Relaxed structures: KSrSb

In KSrSb, one K atom in 16 was replaced by Ca or Cs. All runs used one cell of 48 atoms, in which the atoms and the lattice relaxed.

KSrSb (P63/mmc), relaxed in r2SCAN+rVV10 (our DFT code):
{"group": "P6_3/mmc", "cell": {"a": 5.801, "c": 7.125}, "sites": [["K", "2a", 0, 0, 0], ["Sb", "2c", "1/3", "2/3", 0.25], ["Sr", "2d", "1/3", "2/3", 0.75]]}

Ca substituting for K in KSrSb (P63/mmc), 1 in 16, relaxed in r2SCAN (our DFT code):
{"group": "P-3m1", "cell": {"a": 11.643, "c": 14.386}, "sites": [["Ca", "1a", 0, 0, 0], ["K", "1b", 0, 0, 0.5], ["K", "2c", 0, 0, 0.254], ["K", "3e", 0, 0.5, 0], ["K", "3f", 0, 0.5, 0.5], ["K", "6i", 0.0002, 0.5001, 0.2496], ["Sb", "2d", "1/3", "2/3", 0.1252], ["Sb", "2d", "1/3", "2/3", 0.6292], ["Sb", "6i", 0.1628, 0.3256, 0.8789], ["Sb", "6i", 0.1669, 0.3338, 0.376], ["Sr", "2d", "1/3", "2/3", 0.3751], ["Sr", "2d", "1/3", "2/3", 0.8782], ["Sr", "6i", 0.1664, 0.3328, 0.6246], ["Sr", "6i", 0.1669, 0.3338, 0.1275]]}

Ca substituting for K in KSrSb (P63/mmc), 1 in 16, relaxed in PBEsol (our DFT code):
{"group": "P-3m1", "cell": {"a": 11.528, "c": 14.147}, "sites": [["Ca", "1a", 0, 0, 0], ["K", "1b", 0, 0, 0.5], ["K", "2c", 0, 0, 0.2538], ["K", "3e", 0, 0.5, 0], ["K", "3f", 0, 0.5, 0.5], ["K", "6i", 0.0005, 0.5002, 0.2496], ["Sb", "2d", "1/3", "2/3", 0.1252], ["Sb", "2d", "1/3", "2/3", 0.6291], ["Sb", "6i", 0.1627, 0.3253, 0.879], ["Sb", "6i", 0.1669, 0.3338, 0.3761], ["Sr", "2d", "1/3", "2/3", 0.3755], ["Sr", "2d", "1/3", "2/3", 0.878], ["Sr", "6i", 0.1663, 0.3326, 0.6249], ["Sr", "6i", 0.1669, 0.3337, 0.1275]]}

Ca substituting for K in KSrSb (P63/mmc), 1 in 16, relaxed in r2SCAN+rVV10 (our DFT code):
{"group": "P-3m1", "cell": {"a": 11.583, "c": 14.255}, "sites": [["Ca", "1a", 0, 0, 0], ["K", "1b", 0, 0, 0.5], ["K", "2c", 0, 0, 0.2544], ["K", "3e", 0, 0.5, 0], ["K", "3f", 0, 0.5, 0.5], ["K", "6i", 0.0002, 0.5001, 0.2496], ["Sb", "2d", "1/3", "2/3", 0.1254], ["Sb", "2d", "1/3", "2/3", 0.629], ["Sb", "6i", 0.1629, 0.3258, 0.8787], ["Sb", "6i", 0.1669, 0.3338, 0.376], ["Sr", "2d", "1/3", "2/3", 0.3754], ["Sr", "2d", "1/3", "2/3", 0.8781], ["Sr", "6i", 0.1664, 0.3328, 0.6248], ["Sr", "6i", 0.167, 0.3339, 0.1277]]}

Ca substituting for K in KSrSb (P63/mmc), 1 in 16, relaxed in HSE06 (VASP):
{"group": "P-3m1", "cell": {"a": 11.665, "c": 14.4}, "sites": [["Ca", "1a", 0, 0, 0], ["K", "1b", 0, 0, 0.5], ["K", "2c", 0, 0, 0.2539], ["K", "3e", 0, 0.5, 0], ["K", "3f", 0, 0.5, 0.5], ["K", "6i", 0.0004, 0.5002, 0.2498], ["Sb", "2d", "1/3", "2/3", 0.1249], ["Sb", "2d", "1/3", "2/3", 0.6295], ["Sb", "6i", 0.1623, 0.3245, 0.879], ["Sb", "6i", 0.1669, 0.3338, 0.3761], ["Sr", "2d", "1/3", "2/3", 0.3751], ["Sr", "2d", "1/3", "2/3", 0.878], ["Sr", "6i", 0.1665, 0.333, 0.6247], ["Sr", "6i", 0.167, 0.334, 0.1274]]}

Ca substituting for K in KSrSb (P63/mmc), 1 in 16, relaxed in LDA (SIESTA):
{"group": "P-3m1", "cell": {"a": 11.38, "c": 13.879}, "sites": [["Ca", "1a", 0, 0, 0], ["K", "1b", 0, 0, 0.5], ["K", "2c", 0, 0, 0.254], ["K", "3e", 0, 0.5, 0], ["K", "3f", 0, 0.5, 0.5], ["K", "6i", 0.0003, 0.5002, 0.2497], ["Sb", "2d", "1/3", "2/3", 0.1252], ["Sb", "2d", "1/3", "2/3", 0.6288], ["Sb", "6i", 0.163, 0.326, 0.8788], ["Sb", "6i", 0.1669, 0.3338, 0.3761], ["Sr", "2d", "1/3", "2/3", 0.3759], ["Sr", "2d", "1/3", "2/3", 0.8779], ["Sr", "6i", 0.1664, 0.3327, 0.6251], ["Sr", "6i", 0.167, 0.3341, 0.1277]]}

Cs substituting for K in KSrSb (P63/mmc), 1 in 16, relaxed in r2SCAN (our DFT code):
{"group": "P-3m1", "cell": {"a": 11.695, "c": 14.417}, "sites": [["Cs", "1a", 0, 0, 0], ["K", "1b", 0, 0, 0.5], ["K", "2c", 0, 0, 0.2518], ["K", "3e", 0, 0.5, 0], ["K", "3f", 0, 0.5, 0.5], ["K", "6i", 0.0017, 0.5008, 0.7493], ["Sb", "2d", "1/3", "2/3", 0.1256], ["Sb", "2d", "1/3", "2/3", 0.6227], ["Sb", "6i", 0.1665, 0.333, 0.375], ["Sb", "6i", 0.1685, 0.3369, 0.8729], ["Sr", "2d", "1/3", "2/3", 0.375], ["Sr", "2d", "1/3", "2/3", 0.8733], ["Sr", "6i", 0.167, 0.3339, 0.6244], ["Sr", "6i", 0.1674, 0.3348, 0.1271]]}

Cs substituting for K in KSrSb (P63/mmc), 1 in 16, relaxed in PBEsol (our DFT code):
{"group": "P-3m1", "cell": {"a": 11.573, "c": 14.176}, "sites": [["Cs", "1a", 0, 0, 0], ["K", "1b", 0, 0, 0.5], ["K", "2c", 0, 0, 0.252], ["K", "3e", 0, 0.5, 0], ["K", "3f", 0, 0.5, 0.5], ["K", "6i", 0.0013, 0.5007, 0.7495], ["Sb", "2d", "1/3", "2/3", 0.1253], ["Sb", "2d", "1/3", "2/3", 0.6229], ["Sb", "6i", 0.1665, 0.3331, 0.375], ["Sb", "6i", 0.1683, 0.3365, 0.8731], ["Sr", "2d", "1/3", "2/3", 0.3749], ["Sr", "2d", "1/3", "2/3", 0.8732], ["Sr", "6i", 0.167, 0.3339, 0.6244], ["Sr", "6i", 0.1672, 0.3345, 0.1265]]}

Cs substituting for K in KSrSb (P63/mmc), 1 in 16, relaxed in r2SCAN+rVV10 (our DFT code):
{"group": "P-3m1", "cell": {"a": 11.634, "c": 14.28}, "sites": [["Cs", "1a", 0, 0, 0], ["K", "1b", 0, 0, 0.5], ["K", "2c", 0, 0, 0.2517], ["K", "3e", 0, 0.5, 0], ["K", "3f", 0, 0.5, 0.5], ["K", "6i", 0.0013, 0.5007, 0.7494], ["Sb", "2d", "1/3", "2/3", 0.1254], ["Sb", "2d", "1/3", "2/3", 0.6228], ["Sb", "6i", 0.1665, 0.333, 0.3749], ["Sb", "6i", 0.1684, 0.3369, 0.873], ["Sr", "2d", "1/3", "2/3", 0.3748], ["Sr", "2d", "1/3", "2/3", 0.8731], ["Sr", "6i", 0.1669, 0.3339, 0.6244], ["Sr", "6i", 0.1673, 0.3346, 0.1265]]}

Cs substituting for K in KSrSb (P63/mmc), 1 in 16, relaxed in HSE06 (VASP):
{"group": "P-3m1", "cell": {"a": 11.703, "c": 14.426}, "sites": [["Cs", "1a", 0, 0, 0], ["K", "1b", 0, 0, 0.5], ["K", "2c", 0, 0, 0.2523], ["K", "3e", 0, 0.5, 0], ["K", "3f", 0, 0.5, 0.5], ["K", "6i", 0.0017, 0.5008, 0.7493], ["Sb", "2d", "1/3", "2/3", 0.1257], ["Sb", "2d", "1/3", "2/3", 0.6227], ["Sb", "6i", 0.1665, 0.333, 0.3751], ["Sb", "6i", 0.1683, 0.3366, 0.873], ["Sr", "2d", "1/3", "2/3", 0.375], ["Sr", "2d", "1/3", "2/3", 0.8732], ["Sr", "6i", 0.167, 0.3339, 0.6244], ["Sr", "6i", 0.1675, 0.3349, 0.1272]]}

Cs substituting for K in KSrSb (P63/mmc), 1 in 16, relaxed in LDA (SIESTA):
{"group": "P-3m1", "cell": {"a": 11.428, "c": 13.909}, "sites": [["Cs", "1a", 0, 0, 0], ["K", "1b", 0, 0, 0.5], ["K", "2c", 0, 0, 0.2521], ["K", "3e", 0, 0.5, 0], ["K", "3f", 0, 0.5, 0.5], ["K", "6i", 0.0013, 0.5006, 0.7495], ["Sb", "2d", "1/3", "2/3", 0.125], ["Sb", "2d", "1/3", "2/3", 0.623], ["Sb", "6i", 0.1665, 0.3331, 0.3749], ["Sb", "6i", 0.1684, 0.3367, 0.8732], ["Sr", "2d", "1/3", "2/3", 0.3748], ["Sr", "2d", "1/3", "2/3", 0.8733], ["Sr", "6i", 0.167, 0.3339, 0.6245], ["Sr", "6i", 0.1673, 0.3346, 0.126]]}
